Relaxed structures: Ca3Ir2Zn3

Films of Ca3Ir2Zn3 with (001) faces were cut to different thicknesses. Each has the bulk's composition, and bare surfaces. Indices refer to the conventional cell of the ordered crystal (Cmcm). The in-plane lattice was held at the bulk's, and all atoms relaxed.

Ca3Ir2Zn3 (Cmcm), relaxed in PBEsol:
{"group": "Cmcm", "cell": {"a": 4.376, "b": 10.146, "c": 14.802}, "sites": [["Ca", "4c", 0, 0.1228, 0.75], ["Ca", "8f", 0, 0.4146, 0.603], ["Ir", "8f", 0, 0.2907, 0.101], ["Zn", "4c", 0, 0.1856, 0.25], ["Zn", "8f", 0, 0.1317, 0.537]]}

The (001) surface of Ca3Ir2Zn3 (Cmcm), 7.4 Å film, relaxed in r2SCAN:
8
Lattice="5.5978 0.0672 0 -1.7133 3.964 0 0 0 19.295" pbc="T T F"
Zn 1.248 0.54 6.581
Ca 3.915 1.692 7.223
Ir 1.078 2.818 7.541
Ca 1.182 0.511 9.647
Zn 2.204 3.305 9.647
Ir 1.078 2.818 11.753
Ca 3.915 1.692 12.072
Zn 1.248 0.54 12.714

The (001) surface of Ca3Ir2Zn3 (Cmcm), 7.4 Å film, relaxed in PBEsol:
8
Lattice="5.525 0.0051 0 -1.7357 4.0157 0 0 0 19.295" pbc="T T F"
Zn 1.211 0.524 6.621
Ca 3.85 1.664 7.269
Ir 1.027 2.827 7.548
Ca 1.181 0.51 9.647
Zn 2.151 3.313 9.647
Ir 1.027 2.827 11.747
Ca 3.85 1.664 12.026
Zn 1.211 0.524 12.674

The (001) surface of Ca3Ir2Zn3 (Cmcm), 14.8 Å film, relaxed in r2SCAN:
16
Lattice="5.5978 0.0672 0 -1.7133 3.964 0 0 0 26.6869" pbc="T T F"
Zn 1.211 0.523 6.479
Ca 3.879 1.677 7.116
Ir 1.024 2.795 7.445
Zn 2.186 3.297 9.517
Ca 1.187 0.513 9.557
Ir 1.18 2.862 11.725
Ca 3.993 1.726 11.765
Zn 1.389 0.6 12.792
Zn 2.495 3.431 13.895
Ca -0.109 2.305 14.922
Ir 2.704 1.169 14.962
Ca 2.697 3.518 17.13
Zn 1.699 0.734 17.17
Ir 2.861 1.237 19.242
Ca 0.005 2.355 19.571
Zn 2.673 3.508 20.208

The (001) surface of Ca3Ir2Zn3 (Cmcm), 14.8 Å film, relaxed in PBEsol:
16
Lattice="5.525 0.0051 0 -1.7357 4.0157 0 0 0 26.6869" pbc="T T F"
Zn 1.068 0.462 6.628
Ca 3.711 1.604 7.248
Ir 0.869 2.759 7.555
Ca 1.095 0.473 9.649
Zn 2.047 3.268 9.607
Ca 3.855 1.666 11.811
Ir 1.073 2.847 11.824
Zn 1.251 0.541 12.808
Zn 2.539 3.48 13.879
Ir 2.717 1.174 14.863
Ca -0.066 2.355 14.876
Ca 2.694 3.547 17.038
Zn 1.742 0.753 17.08
Ir 2.92 1.262 19.132
Ca 0.079 2.417 19.439
Zn 2.721 3.559 20.059

The (001) surface of Ca3Ir2Zn3 (Cmcm), 22.2 Å film, relaxed in r2SCAN:
24
Lattice="5.5978 0.0672 0 -1.7133 3.964 0 0 0 34.0789" pbc="T T F"
Zn 1.218 0.526 6.367
Ca 3.888 1.681 6.999
Ir 1.036 2.8 7.33
Ca 1.205 0.521 9.441
Zn 2.202 3.304 9.4
Ca 4.018 1.737 11.64
Ir 1.211 2.876 11.615
Zn 1.407 0.608 12.671
Zn 2.512 3.438 13.787
Ca -0.108 2.305 14.8
Ir 2.714 1.173 14.852
Zn 1.685 0.728 17.039
Ca 2.655 3.5 17.039
Ir 2.714 1.173 19.227
Ca -0.108 2.305 19.279
Zn 2.512 3.438 20.292
Zn 1.407 0.608 21.408
Ca 4.018 1.737 22.439
Ir 1.211 2.876 22.464
Ca 1.205 0.521 24.638
Zn 2.202 3.304 24.679
Ir 1.036 2.8 26.749
Ca 3.888 1.681 27.08
Zn 1.218 0.526 27.712

The (001) surface of Ca3Ir2Zn3 (Cmcm), 22.2 Å film, relaxed in PBEsol:
24
Lattice="5.525 0.0051 0 -1.7357 4.0157 0 0 0 34.0789" pbc="T T F"
Zn 1.126 0.487 6.613
Ca 3.772 1.631 7.234
Ir 0.934 2.787 7.537
Ca 1.153 0.498 9.628
Zn 2.105 3.293 9.594
Ca 3.907 1.689 11.783
Ir 1.132 2.872 11.812
Zn 1.292 0.558 12.78
Zn 2.582 3.499 13.871
Ir 2.746 1.187 14.849
Ca -0.043 2.364 14.846
Zn 1.744 0.754 17.039
Ca 2.666 3.535 17.039
Ir 2.746 1.187 19.23
Ca -0.043 2.364 19.233
Zn 2.582 3.499 20.208
Zn 1.292 0.558 21.299
Ca 3.907 1.689 22.295
Ir 1.132 2.872 22.267
Ca 1.153 0.498 24.45
Zn 2.105 3.293 24.485
Ir 0.934 2.787 26.542
Ca 3.772 1.631 26.845
Zn 1.126 0.487 27.465
